Relaxed structures: Zr2W2C3

Films of Zr2W2C3 with (11-20) faces were cut to different thicknesses. Each has the bulk's composition, and bare surfaces. Indices refer to the conventional cell of the ordered crystal (R-3m). The in-plane lattice was held at the bulk's, and all atoms relaxed.

The (11-20) surface of Zr2W2C3 (R-3m), 4.7 Å film, relaxed in r2SCAN:
21
Lattice="10.3948 -0.004 0 -0.9605 5.394 0 0 0 16.1397" pbc="T T F"
Zr 8.844 0.755 6.477
C 2.723 1.292 6.528
C -0.48 2.697 6.469
C 6.712 4.098 6.528
Zr 0.59 4.634 6.477
W 5.969 2.327 6.748
W 3.466 3.063 6.748
C 0 0 8.07
W 3.867 0.543 8.07
C 7.421 1.344 8.07
Zr 0.964 1.99 8.07
Zr 8.471 3.4 8.07
C 2.014 4.046 8.07
W 5.567 4.847 8.07
W 5.969 2.327 9.392
W 3.466 3.063 9.392
C 2.723 1.292 9.612
C 6.712 4.098 9.612
Zr 8.844 0.755 9.663
C -0.48 2.697 9.67
Zr 0.59 4.634 9.663

The (11-20) surface of Zr2W2C3 (R-3m), 4.7 Å film, relaxed in PBEsol:
21
Lattice="10.3344 -0.0017 0 -0.9537 5.3559 0 0 0 16.1397" pbc="T T F"
Zr 8.801 0.733 6.495
C 2.697 1.304 6.534
C -0.477 2.678 6.477
C 6.684 4.05 6.534
Zr 0.579 4.621 6.495
W 5.937 2.275 6.757
W 3.444 3.079 6.757
C 0 0 8.07
W 3.843 0.557 8.07
C 7.378 1.333 8.07
Zr 0.962 1.986 8.07
Zr 8.418 3.368 8.07
C 2.003 4.022 8.07
W 5.538 4.797 8.07
W 5.937 2.275 9.383
W 3.444 3.079 9.383
Zr 8.801 0.733 9.644
C 2.697 1.304 9.606
C 6.684 4.05 9.606
Zr 0.579 4.621 9.644
C -0.477 2.678 9.663

The (11-20) surface of Zr2W2C3 (R-3m), 6.3 Å film, relaxed in r2SCAN:
28
Lattice="10.3948 -0.004 0 -0.9605 5.394 0 0 0 17.7096" pbc="T T F"
C -0.48 2.697 6.439
Zr 8.838 0.747 6.454
Zr 0.596 4.643 6.454
C 2.742 1.41 6.58
C 6.692 3.98 6.58
W 5.923 2.22 6.853
W 3.511 3.169 6.853
C 0 0 7.855
C 7.413 1.325 8.007
Zr 1 2.006 7.987
Zr 8.434 3.384 7.987
C 2.021 4.065 8.007
W 3.89 0.573 8.119
W 5.545 4.817 8.119
W 6.025 2.12 9.59
W 3.409 3.27 9.59
Zr 8.914 0.687 9.722
C 2.502 1.368 9.703
C 6.933 4.022 9.703
Zr 0.52 4.703 9.722
C -0.48 2.697 9.854
W 3.991 0.472 10.856
W 5.443 4.917 10.856
C 7.172 1.283 11.129
C 2.262 4.107 11.129
C 0 0 11.27
Zr 1.077 1.946 11.256
Zr 8.358 3.444 11.256

The (11-20) surface of Zr2W2C3 (R-3m), 6.3 Å film, relaxed in PBEsol:
28
Lattice="10.3344 -0.0017 0 -0.9537 5.3559 0 0 0 17.7096" pbc="T T F"
Zr 8.787 0.735 6.478
C -0.477 2.678 6.454
Zr 0.594 4.62 6.478
C 2.73 1.405 6.578
C 6.651 3.949 6.578
W 5.889 2.185 6.836
W 3.492 3.169 6.836
C 0 0 7.881
C 7.36 1.314 8.024
Zr 0.996 1.998 8.001
Zr 8.384 3.356 8.001
C 2.021 4.04 8.024
W 3.863 0.59 8.132
W 5.518 4.764 8.132
W 5.995 2.086 9.578
W 3.386 3.268 9.578
Zr 8.861 0.678 9.708
C 2.498 1.363 9.685
C 6.883 3.992 9.685
Zr 0.519 4.676 9.708
C -0.477 2.678 9.829
W 3.969 0.491 10.874
W 5.412 4.863 10.874
C 7.128 1.271 11.131
C 2.253 4.083 11.131
Zr 1.071 1.942 11.232
Zr 8.31 3.413 11.232
C 0 0 11.255

The (11-20) surface of Zr2W2C3 (R-3m), 7.8 Å film, relaxed in r2SCAN (doubtful: the cells may differ in a second way, such as a distortion that only some of them made, so their differences needn't come from the stated change):
35
Lattice="10.3948 -0.004 0 -0.9605 5.394 0 0 0 19.2795" pbc="T T F"
C -0.48 2.697 6.346
Zr 8.803 0.755 6.404
Zr 0.631 4.635 6.404
C 3.132 1.547 6.534
C 6.302 3.843 6.534
W 5.817 1.927 6.908
W 3.617 3.463 6.908
C 0 0 7.767
Zr 1.012 2.032 7.946
Zr 8.422 3.358 7.946
C 7.41 1.272 8.022
C 2.025 4.118 8.022
W 3.87 0.706 8.204
W 5.565 4.684 8.204
Zr 8.914 0.656 9.64
C 2.479 1.418 9.64
W 6.112 2.045 9.64
C -0.48 2.697 9.64
W 3.322 3.345 9.64
C 6.955 3.972 9.64
Zr 0.52 4.734 9.64
W 3.87 0.706 11.076
W 5.565 4.684 11.076
C 7.41 1.272 11.258
Zr 1.012 2.032 11.334
Zr 8.422 3.358 11.334
C 2.025 4.118 11.258
C 0 0 11.512
W 5.817 1.927 12.372
W 3.617 3.463 12.372
C 3.132 1.547 12.745
C 6.302 3.843 12.745
Zr 8.803 0.755 12.875
C -0.48 2.697 12.933
Zr 0.631 4.635 12.875

The (11-20) surface of Zr2W2C3 (R-3m), 7.8 Å film, relaxed in PBEsol (doubtful: the cells may differ in a second way, such as a distortion that only some of them made, so their differences needn't come from the stated change):
35
Lattice="10.3344 -0.0017 0 -0.9537 5.3559 0 0 0 19.2795" pbc="T T F"
Zr 8.751 0.73 6.435
C -0.477 2.678 6.368
Zr 0.63 4.624 6.435
C 3.089 1.531 6.54
C 6.292 3.823 6.54
W 5.791 1.916 6.904
W 3.59 3.439 6.904
C 0 0 7.798
C 7.362 1.262 8.04
Zr 1.008 2.024 7.953
Zr 8.373 3.33 7.953
C 2.018 4.092 8.04
W 3.846 0.701 8.216
W 5.535 4.653 8.216
Zr 8.875 0.652 9.64
C 2.464 1.408 9.64
W 6.075 2.03 9.64
C -0.477 2.678 9.64
W 3.306 3.325 9.64
C 6.917 3.946 9.64
Zr 0.505 4.702 9.64
W 3.846 0.701 11.064
W 5.535 4.653 11.064
C 7.362 1.262 11.239
C 2.018 4.092 11.239
Zr 1.008 2.024 11.326
Zr 8.373 3.33 11.326
C 0 0 11.481
W 5.791 1.916 12.376
W 3.59 3.439 12.376
C 3.089 1.531 12.739
C 6.292 3.823 12.739
Zr 8.751 0.73 12.844
Zr 0.63 4.624 12.844
C -0.477 2.678 12.911
